Orthorhombic Nd3NiGe2 from first principles

The starting structure is Materials Project mp-1210073.

Method
VASP relaxed the atoms and the lattice in PBE, with PBE PAW potentials (Ni_pv, Ge_d, Nd_3), a 520 eV cutoff, Gaussian smearing of 0.1 eV and 2×6×2 k-points along the computed cell's own vectors. The spins are collinear and spin–orbit coupling is left out, so no moment has an orbital part. An atom's moment is the part within a sphere round it, so the atoms' moments needn't add up to the cell's. In a test, a search of spin orders like the one below ended with antiparallel spins for three in four known antiferromagnets, and with parallel ones for seven in eight ferromagnets.

Computing times, on virtual CPUs of a shared Intel Xeon server
Method | k-points | Work | Runs | Total CPU time
PBE (VASP) | 2×6×2 | 1 cell of 24 atoms, relaxed | 4 | 9 h
A total includes any relaxation, mostly from another method's geometry, and further runs for band edges, spin states, other properties or references, whose cells and meshes can differ.

The 4f electrons of Nd are frozen in the core, as in Nd³⁺, so no computed moment includes theirs. By Hund's rules the free ion has 3.27 μB, from spin and orbit together, and a crystal's field can lower that. The PBE formation energy is against the pure elements, each relaxed by the same method, and has no fitted corrections. In a test on known compounds, such values lay typically 0.05 eV per atom from measured enthalpies, and over 0.18 in one case of ten. It doesn't show whether the crystal is stable against other compounds.

Results
Property | Method and value
Net spin moment of the 24-atom cell, without the 4f electrons of Nd | PBE gives 2.97 μB
Formation energy | PBE gives −0.726 eV/atom
Volume | PBE gives 24.69 Å³ per atom

In PBE the state given has parallel spins, and no gap or one of under 0.1 eV. Its spins started with sizes of 1.5 μB on Ni. The crystal was first relaxed from a start with parallel spins, and two other patterns of signs were then tried at that geometry. The first state is the one given. The nearest other had no atom with a moment of 0.1 μB or more, with a net moment of 0.00 μB for this cell, and lay 3 meV per atom of Ni above it. So small a difference leaves the true order open. The relaxation kept the symmetry of the atoms and their starting spins. Any distortions of under 0.02 Å were then averaged out.

Structure
The crystal is orthorhombic (Pnma). Its 24-atom cell in POSCAR format:
Nd3NiGe2
1.0
11.7984 0 0
0 4.2848 0
0 0 11.7226
Ni Ge Nd
4 8 12
Direct
0.6286 0.25 0.1327
0.3714 0.75 0.8673
0.8714 0.75 0.6327
0.1286 0.25 0.3673
0.9769 0.25 0.6871
0.0231 0.75 0.3129
0.5231 0.75 0.1871
0.4769 0.25 0.8129
0.8046 0.25 0.0055
0.1954 0.75 0.9945
0.6954 0.75 0.5055
0.3046 0.25 0.4945
0.5585 0.25 0.3729
0.4415 0.75 0.6271
0.9415 0.75 0.8729
0.0585 0.25 0.1271
0.7162 0.25 0.6958
0.2838 0.75 0.3042
0.7838 0.75 0.1958
0.2162 0.25 0.8042
0.8819 0.25 0.4427
0.1181 0.75 0.5573
0.6181 0.75 0.9427
0.3819 0.25 0.0573

Spin moments in μB, without the 4f electrons of Nd, in the same order of atoms:
PBE: 0.03 0.03 0.03 0.03 0.00 0.00 0.00 0.00 0.00 0.00 0.00 0.00 0.08 0.08 0.08 0.08 0.10 0.10 0.10 0.10 0.08 0.08 0.08 0.08